Computed properties of SnBe4SSe4 (Imm2)

This crystal was built from CdZn4SSe4 (Imm2; itself made from CdZn4Se5 by substitution) by replacing Zn by Be, then replacing Cd by Sn.

We optimised the atoms and lattice with plane-wave PBEsol, keeping the symmetry. We then ran the hybrid r2SCANh on the result. For comparison we relaxed it with the machine-learned potential PET-MAD-S 1.6.

Computing times, on virtual CPUs of a shared Intel Xeon (Granite Rapids) server
Method | k-points | One run
PBEsol | 6×6×6 | 91 s on 1 CPU
r2SCANh | 4×4×4 | 6.9 min on 2 CPUs
PET-MAD-S 1.6 | n/a | under 1 s on 1 CPU
One run is the wall time to compute the 10-atom cell from scratch, at fixed geometry with those k-points, plus any analysis of its bands, orbitals and charges, which differs between methods.

A machine-learned potential finds that this structure, once disturbed, distorts and gains at least 45 meV per atom. The formation energy's elemental references include the S8 molecule.

The crystal is orthorhombic (Imm2). Its primitive cell in extended XYZ format, in Å:
10
Lattice="0 -3.6874 0 -3.647 0 0 1.8235 -1.8437 -14.2337" pbc="T T T"
S -1.824 -3.687 -2.175
Be 0 -3.687 -3.276
Be -1.824 -1.844 -5.82
Be 0 -3.687 -8.361
Be -1.824 -1.844 -10.901
Se -1.824 -3.687 -7.086
Se 0 -1.844 -9.626
Se -1.824 -3.687 -12.142
Se 0 -1.844 -4.547
Sn -1.824 -1.844 -0.118

Sn has 2 S at 2.76 and 2 Se at 2.87 Å.

Property | Method and value
Band gap (eV) | PBEsol gives 0.15, r2SCANh gives 0.74
Formation energy (eV/atom) | PBEsol gives −0.627, PET-MAD-S 1.6 gives −0.732
Volume per atom (Å³) | PBEsol gives 19.14, PET-MAD-S 1.6 gives 19.55
Highest TO phonon at Γ (cm⁻¹) | PBEsol gives 589, PET-MAD-S 1.6 gives 590

At 0 K, PBEsol finds it unstable, with imaginary vibration at the zone centre (down to 32i cm⁻¹).